CoGaAl (P42/mmc)

CoGaAl was built from MnGaAl (P42/mmc) by replacing Mn by Co.

The geometry is from r2SCAN (VASP, 500 eV cutoff) under symmetry constraints. Single-point runs followed with the hybrid HSE06 (VASP). Values from PBEsol (GPAW) and the machine-learned potential SevenNet-l3i5 follow a separate relaxation.

Computing times, on virtual CPUs of a shared Intel Xeon server
Method | k-points | One run
r2SCAN (VASP) | 9×9×7 | not given
r2SCAN (GPAW) | 9×9×7 | 1.9 min on 2 CPUs
PBEsol (GPAW) | 9×9×7 | 60 s on 2 CPUs
r2SCAN+SOC (VASP) | 9×9×7 | not given
LAK (VASP) | 9×9×7 | not given
HSE06 (VASP) | 8×8×6 | not given
SevenNet-l3i5 | n/a | under 1 s on 1 CPU
PBEsol+DMFT (w2dynamics) | 10×10×8 | not given
One run is the wall time to compute the 6-atom cell from scratch, at fixed geometry with those k-points, plus any analysis of its bands, orbitals and charges, which differs between methods. HSE06 (VASP) takes its exact exchange from every second k-point along each axis. DMFT's k-points and times are for primitive cells, which can have fewer atoms, and one run covers its bands and all the iterations of its loop.

The properties listed below are for a state with no moment on Co. HSE06 tends to make a metal's bands too wide and its moments too large, so a GGA is often nearer to measurement. The density of states is a broadened average over interpolated bands, and can be 20% or more from the value at the Fermi level itself.

The crystal is tetragonal (P42/mmc). Its primitive cell in fractional coordinates:
a, b, c = 4.08, 4.08, 5.238 Å; α, β, γ = 90°, 90°, 90°
Al 0 0.5 0.5
Al 0.5 0 0
Co 0 0 0.25
Co 0 0 0.75
Ga 0 0.5 0
Ga 0.5 0 0.5

Formation energy (eV/atom): r2SCAN gives −0.323, PBEsol gives −0.374, SevenNet-l3i5 gives −0.457
Volume per atom (Å³): r2SCAN gives 14.53, PBEsol gives 14.64, SevenNet-l3i5 gives 14.83
Bulk modulus (GPa): r2SCAN gives 136, PBEsol gives 136, SevenNet-l3i5 gives 130
Density of states at E_F (states/eV per atom): r2SCAN gives 0.46, HSE06 gives 0.32, PBEsol gives 0.51
Shear modulus (GPa): r2SCAN gives 80, PBEsol gives 77, SevenNet-l3i5 gives 63
Debye temperature from elasticity (K): r2SCAN gives 497, PBEsol gives 490, SevenNet-l3i5 gives 444

It has no band gap in r2SCAN, and the states at the Fermi level are mainly Co d. It has none in HSE06 either. Dynamical mean-field theory (PBEsol+DMFT in w2dynamics; U = 7.3 eV and J = 0.88 eV on Co d) describes the paramagnet at 600 K. Such results depend on U and J. The paramagnet is a Fermi liquid. It has a mass enhancement of 1.2 and no large unscreened d moment.

At 0 K, SevenNet-l3i5 finds no imaginary vibration in a supercell of 48 atoms.